CaLuVO4 (Aem2)

The starting structure is that of SrLaVO4 (Aem2), with La replaced by Lu, and Sr replaced by Ca.

Method
VASP relaxed the atoms and the lattice in PBE+U, with PBE PAW potentials (O, Ca_pv, V_pv, Lu_3), a 520 eV cutoff, Gaussian smearing of 0.05 eV, U = 3.25 eV on V d and 4×5×5 k-points along the computed cell's own vectors. r2SCAN was run once at that geometry, with no U, from the same starting spins. The spins are collinear and spin–orbit coupling is left out, so no moment has an orbital part. An atom's moment is the part within a sphere round it, so the atoms' moments needn't add up to the cell's. In a test, such moments on V to Ni lay typically 0.2 to 0.4 μB from measured ordered moments. In a test, a search of spin orders like the one below ended with antiparallel spins for three in four known antiferromagnets, and with parallel ones for seven in eight ferromagnets.

Computing times, on virtual CPUs of a shared Intel Xeon server
Method | k-points | Work | Runs | Total CPU time
PBE+U (VASP) | 4×5×5 | 1 cell of 14 atoms, relaxed | 7 | 4.7 h
r2SCAN (VASP) | 4×5×5 | 1 cell of 14 atoms, fixed geometry | 1 | 24 min
A total includes any relaxation, mostly from another method's geometry, and further runs for band edges, spin states, other properties or references, whose cells and meshes can differ.

A machine-learned potential finds that the relaxed structure, once disturbed, distorts and gains about 60 meV per atom or more. With the Lu_3 pseudopotential, Lu's bonds to O and F come out up to about 1% shorter than in all-electron runs with the same functional, and volumes up to 4% smaller. The PBE+U formation energy is against the pure elements, each relaxed by the same method but with no U on V. It includes the fitted corrections of Wang et al. (2021) that the Materials Project uses: −0.687 eV for each O and −1.700 eV for each V. In a test on known compounds, such values lay typically 0.05 eV per atom from measured enthalpies, and over 0.18 in one case of ten. It doesn't show whether the crystal is stable against other compounds.

Results
Net spin moment of the 14-atom cell: PBE+U gives 4.00 μB, r2SCAN gives 4.00 μB
Formation energy: PBE+U gives −3.262 eV/atom
Volume: PBE+U gives 12.44 Å³ per atom

In PBE+U the state given has parallel spins, and a gap at the computed k-points. Its spins started with sizes of 3 μB on V. The crystal was first relaxed from a start with parallel spins, and two other patterns of signs were then tried at that geometry. The first state is the one given. The nearest other had antiparallel spins that cancel, and lay within 1 meV per atom of V of it, above or below. So small a difference leaves the true order open. The relaxation kept the symmetry of the atoms and their starting spins. Any distortions of under 0.02 Å were then averaged out.

Structure
The crystal is orthorhombic (Aem2). Its 14-atom cell in POSCAR format:
CaLuVO4
1.0
5.6108 0 0
0 2.6894 5.7727
0 -2.6894 5.7727
O Ca V Lu
8 2 2 2
Direct
0.3533 0.8292 0.3292
0.6467 0.3292 0.8292
0.8291 0.6815 0.1815
0.1709 0.1815 0.6815
0.5 0.7768 0.7768
0 0.2065 0.2065
0.5 0.2768 0.2768
0 0.7065 0.7065
0.236 0.6487 0.1487
0.764 0.1487 0.6487
0.7487 0.5016 0.0016
0.2513 0.0016 0.5016
0.7311 0.8558 0.3558
0.2689 0.3558 0.8558

Spin moments in μB, in the same order of atoms:
PBE+U: 0.00 0.00 0.00 0.00 0.00 0.00 0.00 0.00 0.01 0.01 1.85 1.85 0.01 0.01
r2SCAN: 0.01 0.01 0.01 0.01 −0.01 0.00 −0.01 0.00 0.01 0.01 1.80 1.80 0.02 0.02